Computed properties of Sn2HfCl8 (C2/m)

This crystal was derived from Sn2HfF8 (C2/m) by replacing F by Cl.

Method
rev-vdW-DF2: plane-wave DFT (VASP), gave the structure
HSE06: hybrid DFT (VASP), at the rev-vdW-DF2 geometry
r2SCAN+rVV10: meta-GGA DFT (VASP), at the rev-vdW-DF2 geometry

Computing times, on virtual CPUs of a shared Intel Xeon server
Method | k-points | One run
rev-vdW-DF2 (VASP) | 4×4×4 | 3.4 min on 16 CPUs
r2SCAN+rVV10 (VASP) | 4×4×4 | 5.2 min on 8 CPUs
HSE06 (VASP) | 2×2×3 | 2.4 min on 16 CPUs
HSE06+BSE (VASP) | 4×4×4 | 45 min on 16 CPUs
One run is the wall time to compute the 11-atom cell from scratch, at fixed geometry with those k-points, plus any analysis of its bands, orbitals and charges, which differs between methods. The time of a method with +BSE in its name includes its semilocal bands and screening, but not the run whose gap it borrows.

A machine-learned potential finds that this structure, once disturbed, distorts and gains at least 8 meV per atom.

Structure
Monoclinic, C2/m (No. 12), with a = 12.010 Å, b = 9.059 Å, c = 6.116 Å, β = 109.4°
Cl 4i (0.1171, 0, 0.746), 4i (0.4069, 0, 0.171), 8j (0.1342, 0.187, 0.244)
Sn 4i (0.6458, 0, 0.283)
Hf 2a (0, 0, 0)

Hf has 6 Cl at 2.42 to 2.47 Å; Sn has 5 Cl at 2.63 to 2.91 Å.

Properties
Property | Method and value
Band gap (eV) | rev-vdW-DF2 gives 2.90, HSE06 gives 3.80, r2SCAN+rVV10 gives 3.20
Formation energy (eV/atom) | rev-vdW-DF2 gives −1.536
Volume per atom (Å³) | rev-vdW-DF2 gives 28.53

In rev-vdW-DF2 the gap is nearly direct; the valence edge is mainly Cl p and Sn s; the conduction edge is mainly Hf d and Sn p. Excitons were added by the Bethe-Salpeter equation (HSE06+BSE, in VASP), on r2SCAN bands moved rigidly to the gap of HSE06. In tests, such excitons' binding energies lay 10 to 90% above those of published calculations. The ions are held still. In a polar crystal their screening weakens the real binding, at times severalfold if it is well under 1 eV. The equation's k-mesh and limited bands can put its refractive index 5% off, or 10% near the absorption edge. HSE06's gap is often 1 to 3 eV too narrow in a wide-gap crystal, and about 1 eV in a thin film, which puts the excitons too low by as much, and an index up to 15% too high. In HSE06+BSE, the lowest direct exciton's binding energy is 0.70 eV, the lowest bright exciton's energy is 3.22 eV and the mean refractive index at 589 nm is 2.34. The binding energy counts from the smallest direct gap, and that exciton is dark or weak.